Li2CuP (Fm-3m)

Li2CuP was derived from Li2CuSb (Fm-3m; itself made from Li2AuBi by substitution) by replacing Sb by P.

Method
Structure relaxed by PBEsol in the program VASP. Relaxed separately: the machine-learned potential PET-MAD-S 1.6 and PBE (GPAW).

Computing times, on virtual CPUs of a shared server
Method | k-points | One run
PBEsol (VASP) | 10×10×10 | not given
PBE (GPAW) | 10×10×10 | 24 s on 2 CPUs
r2SCAN (GPAW) | 10×10×10 | 53 s on 2 CPUs
PET-MAD-S 1.6 | n/a | under 1 s on 1 CPU
One run is the wall time to compute the 4-atom cell from scratch, at fixed geometry with those k-points, plus any analysis of its bands, orbitals and charges, which differs between methods.

A machine-learned potential finds that this structure, once disturbed, distorts and gains at least 158 meV per atom. The density of states is a broadened average over interpolated bands, and can be 20% or more from the value at the Fermi level itself. The formation energy's elemental references include orthorhombic P. The Fermi velocity is from interpolated bands, which at times puts it 10 to 20% too low.

Properties
Property | PBEsol | PET-MAD-S 1.6 | PBE
Formation energy (eV/atom) | −0.300 | −0.314 | −0.310
Volume per atom (Å³) | 11.94 | 12.15 | 12.68
Density of states at E_F (states/eV per atom) | 0.29 | n/a | 0.29
Highest phonon at Γ (cm⁻¹) | n/a | 424 | n/a
Mean Fermi velocity (10⁵ m/s) | 5.3 | n/a | 5.0

It has no band gap in PBEsol, and the states at the Fermi level are mainly Cu d and P p.

Stability
At 0 K, PBEsol finds it unstable against strain.

Structure
The crystal is cubic (Fm-3m). Its primitive cell in extended XYZ format, in Å:
4
Lattice="0 2.8797 2.8797 2.8797 0 2.8797 2.8797 2.8797 0" pbc="T T T"
Li 4.32 4.32 4.32
Li 1.44 1.44 1.44
Cu 2.88 2.88 2.88
P 0 0 0